Relaxed structures: Ge2N2O

A uniaxial stress strained Ge2N2O along [010]. Positive strain is tensile. The atoms and the rest of the lattice relaxed, so that the only stress is the imposed one.

Ge2N2O (Cmc21), relaxed in PBEsol (VASP):
{"group": "Cmc2_1", "cell": {"a": 9.343, "b": 5.782, "c": 5.126}, "sites": [["Ge", "8b", 0.1748, 0.1547, 0.2244], ["N", "8b", 0.2077, 0.1284, 0.8746], ["O", "4a", 0, 0.2433, 0.3094]]}

Ge2N2O (Cmc21), relaxed in LDA (CP2K):
{"group": "Cmc2_1", "cell": {"a": 9.223, "b": 5.701, "c": 5.053}, "sites": [["Ge", "8b", 0.1744, 0.1551, 0.2242], ["N", "8b", 0.2084, 0.1277, 0.8748], ["O", "4a", 0, 0.2424, 0.3094]]}

Ge2N2O (Cmc21), -2% uniaxial strain along [010], relaxed in PBEsol (VASP):
{"group": "Cmc2_1", "cell": {"a": 9.386, "b": 5.668, "c": 5.128}, "sites": [["Ge", "8b", 0.1729, 0.1582, 0.2244], ["N", "8b", 0.2043, 0.1302, 0.8744], ["O", "4a", 0, 0.2538, 0.3096]]}

Ge2N2O (Cmc21), -2% uniaxial strain along [010], relaxed in LDA (CP2K):
{"group": "Cmc2_1", "cell": {"a": 9.261, "b": 5.586, "c": 5.055}, "sites": [["Ge", "8b", 0.1726, 0.1588, 0.2243], ["N", "8b", 0.205, 0.1293, 0.8746], ["O", "4a", 0, 0.2535, 0.3095]]}

Ge2N2O (Cmc21), -1% uniaxial strain along [010], relaxed in PBEsol (VASP):
{"group": "Cmc2_1", "cell": {"a": 9.365, "b": 5.725, "c": 5.127}, "sites": [["Ge", "8b", 0.1739, 0.1564, 0.2244], ["N", "8b", 0.206, 0.1293, 0.8745], ["O", "4a", 0, 0.2486, 0.3095]]}

Ge2N2O (Cmc21), -1% uniaxial strain along [010], relaxed in LDA (CP2K):
{"group": "Cmc2_1", "cell": {"a": 9.239, "b": 5.643, "c": 5.054}, "sites": [["Ge", "8b", 0.1734, 0.157, 0.2242], ["N", "8b", 0.2065, 0.1285, 0.8747], ["O", "4a", 0, 0.2485, 0.3095]]}

Ge2N2O (Cmc21), +1% uniaxial strain along [010], relaxed in PBEsol (VASP):
{"group": "Cmc2_1", "cell": {"a": 9.322, "b": 5.841, "c": 5.123}, "sites": [["Ge", "8b", 0.1757, 0.1529, 0.2243], ["N", "8b", 0.2095, 0.1277, 0.8745], ["O", "4a", 0, 0.2377, 0.3096]]}

Ge2N2O (Cmc21), +1% uniaxial strain along [010], relaxed in LDA (CP2K):
{"group": "Cmc2_1", "cell": {"a": 9.198, "b": 5.757, "c": 5.051}, "sites": [["Ge", "8b", 0.1752, 0.1535, 0.2242], ["N", "8b", 0.2098, 0.1271, 0.8747], ["O", "4a", 0, 0.2379, 0.3096]]}

Ge2N2O (Cmc21), +2% uniaxial strain along [010], relaxed in PBEsol (VASP):
{"group": "Cmc2_1", "cell": {"a": 9.299, "b": 5.899, "c": 5.119}, "sites": [["Ge", "8b", 0.1766, 0.1513, 0.2243], ["N", "8b", 0.211, 0.127, 0.8744], ["O", "4a", 0, 0.2329, 0.3099]]}

Ge2N2O (Cmc21), +2% uniaxial strain along [010], relaxed in LDA (CP2K):
{"group": "Cmc2_1", "cell": {"a": 9.179, "b": 5.814, "c": 5.048}, "sites": [["Ge", "8b", 0.1761, 0.1517, 0.2241], ["N", "8b", 0.2115, 0.1265, 0.8746], ["O", "4a", 0, 0.2321, 0.3099]]}

Ge2N2O (Cmc21), +2% uniaxial strain along [010], other dimensions held, relaxed in PBEsol (VASP):
{"group": "Cmc2_1", "cell": {"a": 9.343, "b": 5.899, "c": 5.126}, "sites": [["Ge", "8b", 0.1765, 0.1518, 0.2248], ["N", "8b", 0.2118, 0.1263, 0.8754], ["O", "4a", 0, 0.2331, 0.3069]]}

Ge2N2O (Cmc21), +2% uniaxial strain along [010], other dimensions held, relaxed in LDA (CP2K):
{"group": "Cmc2_1", "cell": {"a": 9.222, "b": 5.814, "c": 5.053}, "sites": [["Ge", "8b", 0.176, 0.152, 0.2244], ["N", "8b", 0.2124, 0.126, 0.8754], ["O", "4a", 0, 0.2314, 0.3076]]}
